Relaxed structures: TaMo3ReS10

In a sheet of TaMo3ReS10, one Mo atom in 6 (site 3 of 3) was replaced by In or W. All runs used one cell of 30 atoms, in which the atoms and the in-plane lattice relaxed.

A sheet of TaMo3ReS10, relaxed in PBEsol:
30
Lattice="13.7247 0.0007 0 -0.7283 6.2821 0 0 0 16.2033" pbc="T T F"
S 3.588 0.416 6.547
S 9.09 1.055 6.515
S 6.108 2.3 6.535
S 11.581 2.935 6.543
S 3.224 3.557 6.547
S 8.726 4.196 6.515
S 5.743 5.441 6.535
S 11.217 6.076 6.543
S 0.691 1.672 6.572
S 0.326 4.813 6.572
Mo 5.383 0.625 8.104
Mo 10.899 1.264 8.104
Mo 2.499 1.882 8.104
Ta 7.95 2.514 8.104
Re 13.341 3.139 8.104
Mo 5.019 3.766 8.104
Mo 10.535 4.406 8.104
Mo 2.135 5.023 8.104
Ta 7.586 5.655 8.104
Re 12.977 6.28 8.104
S 0.691 1.672 9.637
S 0.326 4.813 9.637
S 3.588 0.416 9.662
S 9.09 1.055 9.693
S 6.108 2.3 9.674
S 11.581 2.935 9.666
S 3.224 3.557 9.662
S 8.726 4.196 9.693
S 5.743 5.441 9.674
S 11.217 6.076 9.666

A sheet of TaMo3ReS10, relaxed in r2SCAN:
30
Lattice="13.9083 0.0004 0 -0.7382 6.3676 0 0 0 16.2033" pbc="T T F"
S 9.208 1.068 6.527
S 6.192 2.332 6.539
S 8.839 4.252 6.527
S 5.823 5.516 6.539
S 3.634 0.422 6.553
S 0.697 1.694 6.581
S 11.743 2.976 6.55
S 3.265 3.605 6.553
S 0.328 4.878 6.581
S 11.374 6.16 6.55
Mo 5.457 0.633 8.104
Mo 11.049 1.282 8.104
Mo 2.531 1.907 8.104
Ta 8.047 2.547 8.104
Re 13.521 3.182 8.104
Mo 5.088 3.817 8.104
Mo 10.68 4.466 8.104
Mo 2.162 5.091 8.104
Ta 7.678 5.731 8.104
Re 13.151 6.366 8.104
S 0.697 1.694 9.628
S 0.328 4.878 9.628
S 3.634 0.422 9.655
S 9.208 1.068 9.682
S 6.192 2.332 9.67
S 11.743 2.976 9.658
S 3.265 3.605 9.655
S 8.839 4.252 9.682
S 5.823 5.516 9.67
S 11.374 6.16 9.658

In substituting for Mo (site 3 of 3) in a sheet of TaMo3ReS10, 1 in 6, spin-polarized, relaxed in PBEsol:
30
Lattice="13.9337 -0.0051 0 -0.742 6.403 0 0 0 16.2033" pbc="T T F"
S 3.478 0.399 6.531
S 9.217 1.07 6.548
S 6.299 2.482 6.492
S 8.93 4.284 6.506
S 5.953 5.431 6.493
S 0.655 1.708 6.587
S 11.743 2.976 6.55
S 3.263 3.623 6.588
S 0.277 4.889 6.587
S 11.383 6.198 6.555
In 5.497 0.641 8.104
Mo 11.059 1.284 8.104
Mo 2.46 1.941 8.104
Ta 8.131 2.639 8.104
Re 13.494 3.185 8.104
Mo 5.133 3.839 8.104
Mo 10.723 4.49 8.104
Mo 2.089 5.073 8.104
Ta 7.775 5.699 8.104
Re 13.145 6.396 8.104
S 0.655 1.708 9.622
S 3.263 3.623 9.621
S 0.277 4.889 9.622
S 3.478 0.399 9.678
S 9.217 1.07 9.661
S 6.299 2.482 9.717
S 11.743 2.976 9.659
S 8.93 4.284 9.702
S 5.953 5.431 9.715
S 11.383 6.198 9.654

W substituting for Mo (site 3 of 3) in a sheet of TaMo3ReS10, 1 in 6, relaxed in PBEsol:
30
Lattice="13.7217 -0.0001 0 -0.7285 6.2844 0 0 0 16.2033" pbc="T T F"
S 3.59 0.417 6.546
S 9.091 1.055 6.514
S 6.104 2.302 6.533
S 11.579 2.936 6.544
S 3.22 3.558 6.545
S 8.723 4.197 6.515
S 5.74 5.442 6.533
S 11.214 6.077 6.544
S 0.69 1.672 6.571
S 0.326 4.815 6.571
W 5.391 0.626 8.104
Mo 10.898 1.265 8.104
Mo 2.497 1.884 8.104
Ta 7.951 2.512 8.104
Re 13.339 3.14 8.104
Mo 5.011 3.766 8.104
Mo 10.531 4.406 8.104
Mo 2.134 5.022 8.104
Ta 7.587 5.66 8.104
Re 12.974 6.282 8.104
S 0.69 1.672 9.638
S 0.326 4.815 9.638
S 3.59 0.417 9.663
S 9.091 1.055 9.695
S 6.104 2.302 9.676
S 11.579 2.936 9.665
S 3.22 3.558 9.664
S 8.723 4.197 9.694
S 5.74 5.442 9.676
S 11.214 6.077 9.665

W substituting for Mo (site 3 of 3) in a sheet of TaMo3ReS10, 1 in 6, relaxed in r2SCAN:
30
Lattice="13.9027 -0.0004 0 -0.7382 6.3685 0 0 0 16.2033" pbc="T T F"
S 9.207 1.068 6.525
S 6.184 2.329 6.538
S 8.832 4.252 6.526
S 5.815 5.517 6.538
S 3.641 0.422 6.554
S 0.698 1.694 6.581
S 11.739 2.976 6.551
S 3.259 3.605 6.55
S 0.33 4.879 6.58
S 11.37 6.159 6.551
W 5.465 0.634 8.104
Mo 11.046 1.282 8.104
Mo 2.53 1.91 8.104
Ta 8.045 2.543 8.104
Re 13.517 3.183 8.104
Mo 5.076 3.816 8.104
Mo 10.673 4.465 8.104
Mo 2.162 5.089 8.104
Ta 7.675 5.735 8.104
Re 13.148 6.365 8.104
S 0.698 1.694 9.628
S 0.33 4.879 9.629
S 3.641 0.422 9.655
S 9.207 1.068 9.684
S 6.184 2.329 9.671
S 11.739 2.976 9.658
S 3.259 3.605 9.658
S 8.832 4.252 9.682
S 5.815 5.517 9.671
S 11.37 6.159 9.658
